Orthorhombic AlB5N5P from first principles

The starting structure is that of BN (P6_3/mmc), with 1/6 of the N replaced by P and 1/6 of the B replaced by Al in one ordered arrangement.

Method
We optimised the atoms and lattice with plane-wave PBE+D3(BJ) in VASP, keeping the symmetry. We then ran the hybrid HSE06@PBE (GPAW) on the result.

Computing times, on virtual CPUs of a shared server
Method | k-points | One run
PBE+D3(BJ) (VASP) | 11×11×5 | not given
HSE06@PBE (GPAW) | 6×6×3 | 19 min on 4 CPUs
One run is the wall time to compute the 12-atom cell from scratch, at fixed geometry with those k-points, plus any analysis of its bands, orbitals and charges, which differs between methods.

A machine-learned potential finds that this structure, once disturbed, distorts and gains at least 218 meV per atom. The formation energy's elemental references include orthorhombic P. In PBE+D3(BJ), the conduction edge lies off the points of symmetry and was only roughly located, which at times puts the electron mass 10% or more off.

Structure
The crystal is orthorhombic (Amm2). Its primitive cell in POSCAR format:
AlB5N5P
1.0
0 2.6821 0
0 -1.341 -7.2102
-6.4349 0 0
B N Al P
5 5 1 1
Direct
0.9861 0.9722 0.5
0.9845 0.9691 0
0.3355 0.671 0.5
0.3385 0.677 0
0.6924 0.3847 0
0.4394 0.8789 0
0.8856 0.7712 0.5
0.7918 0.5837 0
0.237 0.4739 0.5
0.5345 0.069 0.5
0.6605 0.321 0.5
0.1142 0.2284 0

Al has 3 N at 1.74 to 1.82 Å.

Properties
Method | Band gap (eV) | Formation energy (eV/atom) | Volume per atom (Å³) | Harmonic-mean electron mass (m_e)
PBE+D3(BJ) | 0.55 | −0.749 | 10.37 | 0.473
HSE06@PBE | 1.50 | n/a | n/a | n/a

In PBE+D3(BJ) the gap is indirect; the valence edge is mainly B p and P p; the conduction edge is mainly B p.